Relaxed structures: CrMnPt6

In CrMnPt6, every Mn atom was replaced by Fe, Hf or Re. Each began in the structure of CrMnPt6, and the atoms and the lattice relaxed within its symmetry.

CrMnPt6 (P4/mmm), spin-polarized, relaxed in LDA (VASP):
{"group": "P4/mmm", "cell": {"a": 3.845, "c": 7.676}, "sites": [["Cr", "1a", 0, 0, 0], ["Mn", "1b", 0, 0, 0.5], ["Pt", "1c", 0.5, 0.5, 0], ["Pt", "1d", 0.5, 0.5, 0.5], ["Pt", "4i", 0, 0.5, 0.2478]]}

CrMnPt6 (P4/mmm), spin-polarized, relaxed in rMS-RPBEl (VASP):
{"group": "P4/mmm", "cell": {"a": 3.883, "c": 7.727}, "sites": [["Cr", "1a", 0, 0, 0], ["Mn", "1b", 0, 0, 0.5], ["Pt", "1c", 0.5, 0.5, 0], ["Pt", "1d", 0.5, 0.5, 0.5], ["Pt", "4i", 0, 0.5, 0.247]]}

CrFePt6 (P4/mmm), spin-polarized, relaxed in PBEsol (GPAW):
{"group": "P4/mmm", "cell": {"a": 3.865, "c": 7.727}, "sites": [["Cr", "1a", 0, 0, 0], ["Fe", "1b", 0, 0, 0.5], ["Pt", "1c", 0.5, 0.5, 0], ["Pt", "1d", 0.5, 0.5, 0.5], ["Pt", "4i", 0, 0.5, 0.2505]]}

CrFePt6 (P4/mmm), spin-polarized, relaxed in LDA (VASP):
{"group": "P4/mmm", "cell": {"a": 3.837, "c": 7.67}, "sites": [["Cr", "1a", 0, 0, 0], ["Fe", "1b", 0, 0, 0.5], ["Pt", "1c", 0.5, 0.5, 0], ["Pt", "1d", 0.5, 0.5, 0.5], ["Pt", "4i", 0, 0.5, 0.2498]]}

CrFePt6 (P4/mmm), spin-polarized, relaxed in rMS-RPBEl (VASP):
{"group": "P4/mmm", "cell": {"a": 3.87, "c": 7.738}, "sites": [["Cr", "1a", 0, 0, 0], ["Fe", "1b", 0, 0, 0.5], ["Pt", "1c", 0.5, 0.5, 0], ["Pt", "1d", 0.5, 0.5, 0.5], ["Pt", "4i", 0, 0.5, 0.2506]]}

CrHfPt6 (P4/mmm), spin-polarized, relaxed in LDA (VASP):
{"group": "P4/mmm", "cell": {"a": 3.906, "c": 7.813}, "sites": [["Cr", "1a", 0, 0, 0], ["Hf", "1b", 0, 0, 0.5], ["Pt", "1c", 0.5, 0.5, 0], ["Pt", "1d", 0.5, 0.5, 0.5], ["Pt", "4i", 0, 0.5, 0.2449]]}

CrHfPt6 (P4/mmm), spin-polarized, relaxed in rMS-RPBEl (VASP):
{"group": "P4/mmm", "cell": {"a": 3.932, "c": 7.876}, "sites": [["Cr", "1a", 0, 0, 0], ["Hf", "1b", 0, 0, 0.5], ["Pt", "1c", 0.5, 0.5, 0], ["Pt", "1d", 0.5, 0.5, 0.5], ["Pt", "4i", 0, 0.5, 0.2471]]}

CrRePt6 (P4/mmm), spin-polarized, relaxed in LDA (VASP):
{"group": "P4/mmm", "cell": {"a": 3.867, "c": 7.76}, "sites": [["Cr", "1a", 0, 0, 0], ["Pt", "1c", 0.5, 0.5, 0], ["Pt", "1d", 0.5, 0.5, 0.5], ["Pt", "4i", 0, 0.5, 0.2516], ["Re", "1b", 0, 0, 0.5]]}

CrRePt6 (P4/mmm), spin-polarized, relaxed in rMS-RPBEl (VASP):
{"group": "P4/mmm", "cell": {"a": 3.886, "c": 7.821}, "sites": [["Cr", "1a", 0, 0, 0], ["Pt", "1c", 0.5, 0.5, 0], ["Pt", "1d", 0.5, 0.5, 0.5], ["Pt", "4i", 0, 0.5, 0.2551], ["Re", "1b", 0, 0, 0.5]]}
